Relaxed structures: Hf4C3N

Biaxial strain was applied to Hf4C3N in the (11-20) plane. Positive strain is tensile. Indices refer to the conventional cell of the ordered crystal (R-3m). On the cubic axes of the simpler crystal in which C and N aren't told apart, (11-20) is of the type {110}. The atoms and the rest of the lattice relaxed, so that the only stress is the imposed one.

Hf4C3N (R-3m), -2.4% biaxial strain in the (11-20) plane, relaxed in PBEsol (VASP):
{"group": "C2/m", "cell": {"a": 5.481, "b": 3.283, "c": 10.467, "beta": 100.05}, "sites": [["C", "2d", 0, 0.5, 0.5], ["C", "4i", 0.2483, 0.5, 0.2452], ["Hf", "4i", 0.1245, 0, 0.3759], ["Hf", "4i", 0.1267, 0.5, 0.8728], ["N", "2a", 0, 0, 0]]}

Hf4C3N (R-3m), -1.2% biaxial strain in the (11-20) plane, relaxed in PBEsol (VASP):
{"group": "C2/m", "cell": {"a": 5.549, "b": 3.262, "c": 10.596, "beta": 100.05}, "sites": [["C", "2d", 0, 0.5, 0.5], ["C", "4i", 0.2483, 0.5, 0.2452], ["Hf", "4i", 0.1249, 0, 0.376], ["Hf", "4i", 0.1255, 0.5, 0.8725], ["N", "2a", 0, 0, 0]]}

Hf4C3N (R-3m), +1.2% biaxial strain in the (11-20) plane, relaxed in PBEsol (VASP):
{"group": "C2/m", "cell": {"a": 5.683, "b": 3.224, "c": 10.853, "beta": 100.05}, "sites": [["C", "2d", 0, 0.5, 0.5], ["C", "4i", 0.2487, 0.5, 0.2451], ["Hf", "4i", 0.1223, 0.5, 0.8719], ["Hf", "4i", 0.1259, 0, 0.3762], ["N", "2a", 0, 0, 0]]}

Hf4C3N (R-3m), +2.4% biaxial strain in the (11-20) plane, relaxed in PBEsol (VASP):
{"group": "C2/m", "cell": {"a": 5.751, "b": 3.206, "c": 10.982, "beta": 100.05}, "sites": [["C", "2d", 0, 0.5, 0.5], ["C", "4i", 0.2491, 0.5, 0.2451], ["Hf", "4i", 0.1201, 0.5, 0.8715], ["Hf", "4i", 0.1266, 0, 0.3764], ["N", "2a", 0, 0, 0]]}

Hf4C3N (R-3m), +2.4% biaxial strain in the (11-20) plane, other dimensions held, relaxed in PBEsol (VASP):
{"group": "C2/m", "cell": {"a": 5.751, "b": 3.242, "c": 10.982, "beta": 100.05}, "sites": [["C", "2d", 0, 0.5, 0.5], ["C", "4i", 0.2489, 0.5, 0.245], ["Hf", "4i", 0.1212, 0.5, 0.8714], ["Hf", "4i", 0.1263, 0, 0.3765], ["N", "2a", 0, 0, 0]]}
